Trigonal Mg3FeCoO6 from first principles

The starting structure is that of Ca3Co2O6 (R-3c), with the Co on one of its sites replaced by Fe, and Ca replaced by Mg.

Method
VASP relaxed the atoms and the lattice in PBE+U, with PBE PAW potentials (O, Mg, Fe_pv, Co), a 520 eV cutoff, Gaussian smearing of 0.05 eV, U = 5.3 eV on Fe d, U = 3.32 eV on Co d and 4×4×4 k-points along the computed cell's own vectors. r2SCAN was run once at that geometry, with no U, from the same starting spins. The spins are collinear and spin–orbit coupling is left out, so no moment has an orbital part. An atom's moment is the part within a sphere round it, so the atoms' moments needn't add up to the cell's. In a test, such moments on V to Ni lay typically 0.2 to 0.4 μB from measured ordered moments. In a test, a search of spin orders like the one below ended with antiparallel spins for three in four known antiferromagnets, and with parallel ones for seven in eight ferromagnets.

Computing times, on virtual CPUs of a shared Intel Xeon server
Method | k-points | Work | Runs | Total CPU time
PBE+U (VASP) | 4×4×4 | 1 cell of 22 atoms, relaxed | 9 | 75 min
r2SCAN (VASP) | 4×4×4 | 1 cell of 22 atoms, fixed geometry | 1 | 20 min
A total includes any relaxation, mostly from another method's geometry, and further runs for band edges, spin states, other properties or references, whose cells and meshes can differ.

A machine-learned potential finds that the relaxed structure, once disturbed, distorts and gains about 19 meV per atom or more. The PBE+U formation energy is against the pure elements, each relaxed by the same method but with no U on Fe or Co. It includes the fitted corrections of Wang et al. (2021) that the Materials Project uses: −0.687 eV for each O, −2.256 eV for each Fe and −1.638 eV for each Co. In a test on known compounds, such values lay typically 0.05 eV per atom from measured enthalpies, and over 0.18 in one case of ten. It doesn't show whether the crystal is stable against other compounds.

Structure
The crystal is trigonal (R-3c). Its 22-atom cell in extended XYZ format, in Å:
22
Lattice="4.3836 2.5308 3.3237 -4.3836 2.5308 3.3237 0 -5.0617 3.3237" pbc="T T T"
O 1.484 0.401 6.091
O -1.09 1.085 6.091
O -0.394 -1.486 6.091
O -2.899 -2.932 5.542
O 3.989 -1.045 5.542
O -1.09 3.977 5.542
O -1.484 -0.401 3.88
O 1.09 -1.085 3.88
O 0.394 1.486 3.88
O 2.899 2.932 4.43
O 1.09 -3.977 4.43
O -3.989 1.045 4.43
Mg 1.486 -2.487 5.816
Mg -2.897 -0.044 5.816
Mg 1.411 2.531 5.816
Mg -1.486 2.487 4.155
Mg -1.411 -2.531 4.155
Mg 2.897 0.044 4.155
Fe 0 0 2.493
Fe 0 0 7.478
Co 0 0 0
Co 0 0 4.986

Spin moments in μB, in the same order of atoms:
PBE+U: 0.10 0.10 0.10 0.10 0.10 0.10 0.10 0.10 0.10 0.10 0.10 0.10 0.00 0.00 0.00 0.00 0.00 0.00 4.20 4.20 0.05 0.05
r2SCAN: 0.12 0.12 0.12 0.12 0.12 0.12 0.12 0.12 0.12 0.12 0.12 0.12 0.00 0.00 0.00 0.00 0.00 0.00 4.00 4.00 0.11 0.11

Results
Net spin moment of the 22-atom cell: PBE+U gives 10.00 μB, r2SCAN gives 10.00 μB
Formation energy: PBE+U gives −2.147 eV/atom
Volume: PBE+U gives 10.06 Å³ per atom

In PBE+U the state given has parallel spins, and a gap at the computed k-points. Its spins started with sizes of 5 μB on Fe and 0.6 μB on Co. The crystal was first relaxed from a start with parallel spins, and one other pattern of signs was then tried at that geometry. The first state is the one given. The other had antiparallel spins that cancel, and lay within 1 meV per atom of Fe of it, above or below. So small a difference leaves the true order open. The same was done from high starting moments on Co, which ended 96 meV per atom higher, with up to 3.1 μB on Co. The relaxation kept the symmetry of the atoms and their starting spins. Any distortions of under 0.02 Å were then averaged out.